Lu6PtIn2 (P-62m)

Lu6PtIn2 was modelled from Y6PdIn2 (P-62m) by replacing Y by Lu, then replacing Pd by Pt.

Structure relaxed by r2SCAN in the program VASP. Also run on that structure: all-electron LDA (VWN) (FLEUR). Relaxed separately: PBEsol (GPAW) and the machine-learned potential PET-OMat-S.

Computing times, on virtual CPUs of a shared Intel Xeon server
Method | k-points | One run
r2SCAN (VASP) | 4×4×8 | not given
r2SCAN (GPAW) | 4×4×8 | 22 min on 8 CPUs
PBEsol (GPAW) | 4×4×8 | 2.8 min on 6 CPUs
LDA (VWN) (FLEUR) | 4×4×8 | not given
r2SCAN-L (VASP) | 4×4×8 | not given
PET-OMat-S | n/a | under 1 s on 1 CPU
One run is the wall time to compute the 9-atom cell from scratch, at fixed geometry with those k-points, plus any analysis of its bands, orbitals and charges, which differs between methods.

The density of states is a broadened average over interpolated bands, and can be 20% or more from the value at the Fermi level itself.

Method | Formation energy (eV/atom) | Volume per atom (Å³) | Bulk modulus (GPa) | Density of states at E_F (states/eV per atom)
r2SCAN | −0.620 | 25.94 | n/a | 1.04
PBEsol | −0.525 | 24.88 | n/a | 1.23
PET-OMat-S | −0.547 | 26.15 | 57 | n/a
LDA (VWN) | n/a | n/a | n/a | 1.28

It has no band gap in r2SCAN, and the states at the Fermi level are mainly Lu d.

At 0 K, PET-OMat-S finds it unstable, with imaginary vibration in a supercell of 18 atoms (down to 27i cm⁻¹).

The crystal is hexagonal (P-62m). Its primitive cell in POSCAR format:
Lu6PtIn2
1.0
7.3383 4.2367 0
-7.3383 4.2367 0
0 0 3.7551
Lu Pt In
6 1 2
Direct
0.3876 0 0
0.6124 0.6124 0
0 0.3876 0
0.7507 0 0.5
0.2493 0.2493 0.5
0 0.7507 0.5
0 0 0
0.3333 0.6667 0.5
0.6667 0.3333 0.5